Relaxed structures: ZnS

Biaxial strain was applied to ZnS in the (0001) plane. Positive strain is tensile. The atoms and the rest of the lattice relaxed, so that the only stress is the imposed one.

ZnS (P63mc), relaxed in AM05 (SIESTA):
{"group": "P6_3mc", "cell": {"a": 3.784, "c": 12.357}, "sites": [["S", "2a", 0, 0, 0.1875], ["S", "2b", "1/3", "2/3", 0.4376], ["Zn", "2a", 0, 0, 0], ["Zn", "2b", "1/3", "2/3", 0.2498]]}

ZnS (P63mc), -1.6% biaxial strain in the (0001) plane, relaxed in PBE (Quantum ESPRESSO):
{"group": "P6_3mc", "cell": {"a": 3.791, "c": 12.73}, "sites": [["S", "2a", 0, 0, 0.1861], ["S", "2b", "1/3", "2/3", 0.4364], ["Zn", "2a", 0, 0, 0.0013], ["Zn", "2b", "1/3", "2/3", 0.2512]]}

ZnS (P63mc), -1.6% biaxial strain in the (0001) plane, relaxed in AM05 (SIESTA):
{"group": "P6_3mc", "cell": {"a": 3.723, "c": 12.509}, "sites": [["S", "2a", 0, 0, 0.186], ["S", "2b", "1/3", "2/3", 0.4362], ["Zn", "2a", 0, 0, 0.0015], ["Zn", "2b", "1/3", "2/3", 0.2513]]}

ZnS (P63mc), -0.8% biaxial strain in the (0001) plane, relaxed in PBE (Quantum ESPRESSO):
{"group": "P6_3mc", "cell": {"a": 3.822, "c": 12.668}, "sites": [["S", "2a", 0, 0, 0.1867], ["S", "2b", "1/3", "2/3", 0.437], ["Zn", "2a", 0, 0, 0.0007], ["Zn", "2b", "1/3", "2/3", 0.2506]]}

ZnS (P63mc), -0.8% biaxial strain in the (0001) plane, relaxed in AM05 (SIESTA):
{"group": "P6_3mc", "cell": {"a": 3.754, "c": 12.433}, "sites": [["S", "2a", 0, 0, 0.1867], ["S", "2b", "1/3", "2/3", 0.4369], ["Zn", "2a", 0, 0, 0.0008], ["Zn", "2b", "1/3", "2/3", 0.2506]]}

ZnS (P63mc), +0.8% biaxial strain in the (0001) plane, relaxed in PBE (Quantum ESPRESSO):
{"group": "P6_3mc", "cell": {"a": 3.883, "c": 12.55}, "sites": [["S", "2a", 0, 0, 0.1878], ["S", "2b", "1/3", "2/3", 0.4382], ["Zn", "2a", 0, 0, 0.4995], ["Zn", "2b", "1/3", "2/3", 0.2495]]}

ZnS (P63mc), +0.8% biaxial strain in the (0001) plane, relaxed in AM05 (SIESTA):
{"group": "P6_3mc", "cell": {"a": 3.814, "c": 12.286}, "sites": [["S", "2a", 0, 0, 0.1882], ["S", "2b", "1/3", "2/3", 0.4383], ["Zn", "2a", 0, 0, 0.4994], ["Zn", "2b", "1/3", "2/3", 0.2491]]}

ZnS (P63mc), +1.6% biaxial strain in the (0001) plane, relaxed in PBE (Quantum ESPRESSO):
{"group": "P6_3mc", "cell": {"a": 3.914, "c": 12.492}, "sites": [["S", "2a", 0, 0, 0.1883], ["S", "2b", "1/3", "2/3", 0.4387], ["Zn", "2a", 0, 0, 0.499], ["Zn", "2b", "1/3", "2/3", 0.249]]}

ZnS (P63mc), +1.6% biaxial strain in the (0001) plane, relaxed in AM05 (SIESTA):
{"group": "P6_3mc", "cell": {"a": 3.845, "c": 12.218}, "sites": [["S", "2a", 0, 0, 0.1888], ["S", "2b", "1/3", "2/3", 0.439], ["Zn", "2a", 0, 0, 0.4987], ["Zn", "2b", "1/3", "2/3", 0.2485]]}

ZnS (P63mc), +1.6% biaxial strain in the (0001) plane, other dimensions held, relaxed in PBE (Quantum ESPRESSO):
{"group": "P6_3mc", "cell": {"a": 3.914, "c": 12.608}, "sites": [["S", "2a", 0, 0, 0.1879], ["S", "2b", "1/3", "2/3", 0.4383], ["Zn", "2a", 0, 0, 0.4994], ["Zn", "2b", "1/3", "2/3", 0.2494]]}

ZnS (P63mc), +1.6% biaxial strain in the (0001) plane, other dimensions held, relaxed in AM05 (SIESTA):
{"group": "P6_3mc", "cell": {"a": 3.845, "c": 12.358}, "sites": [["S", "2a", 0, 0, 0.1883], ["S", "2b", "1/3", "2/3", 0.4384], ["Zn", "2a", 0, 0, 0.4994], ["Zn", "2b", "1/3", "2/3", 0.249]]}
